Crystal record: Na2CdSnS3Se (Cm)

This crystal was built from Ag2CdSnS3Se (Cm) by replacing Ag by Li, then replacing Li by Na.

HSE06: hybrid DFT (our DFT code), gave the structure
G0W0@HSE06: many-body GW (VASP), at the HSE06 geometry
r2SCAN: meta-GGA DFT (our DFT code), relaxed for itself

Computing times, on virtual CPUs of a shared AMD EPYC server
Method | k-points | One run
HSE06 (our DFT code) | 3×3×3 | 1.8 min on 1 CPU
r2SCAN (our DFT code) | 5×5×5 | 1.7 min on 1 CPU
DD-r2SCANH (our DFT code) | 3×3×3 | 2.2 min on 1 CPU
G0W0@HSE06 (VASP) | 3×3×3 | not given
evGW0@r2SCAN (VASP) | 2×2×2 | not given
One run is the wall time to compute the 8-atom cell from scratch, at fixed geometry with those k-points, plus any analysis of its bands, orbitals and charges, which differs between methods. One run of DD-r2SCANH (our DFT code) leaves out the run for its permittivity. Semilocal runs correct the energies, forces and stresses of HSE06 (our DFT code) for a coarse k-mesh, and a single run's time leaves them out.

The G0W0@HSE06 gap is rough, as its basis and k-mesh aren't fully converged. The formation energy's elemental references include the S8 molecule. The HSE06 k-mesh is coarse, which can put its gap about 0.05 eV off.

data_Na2CdSnS3Se
_symmetry_space_group_name_H-M 'Cm'
_symmetry_Int_Tables_number 8
_cell_length_a 8.245
_cell_length_b 8.139
_cell_length_c 7.774
_cell_angle_alpha 90
_cell_angle_beta 121.46
_cell_angle_gamma 90
loop_
_atom_site_label
_atom_site_fract_x
_atom_site_fract_y
_atom_site_fract_z
S1 0.8601 0 0.7022
S2 0.3834 0.2634 0.2684
Se1 0.3452 0 0.7169
Na1 0.0003 0.2377 0.9975
Cd1 0.496 0 0.4845
Sn1 0.9879 0 0.4866

Property | HSE06 | G0W0@HSE06 | r2SCAN
Band gap (eV) | 2.28 | 3.14 | 1.67
Formation energy (eV/atom) | −0.867 | n/a | −0.923
Volume per atom (Å³) | 27.81 | n/a | 27.65
Harmonic-mean electron mass (m_e) | n/a | n/a | 0.258

In HSE06 the gap is indirect. The self-consistent evGW0@r2SCAN in the program VASP gives a band gap of 3.04 eV. Local-orbital PBEsol+D3 in the program SIESTA has no result, as it relaxes the crystal to another structure. mBEEF in the program VASP has no result, as its relaxation didn't settle in 14 steps.

At 0 K, HSE06 finds no imaginary vibration at the zone centre.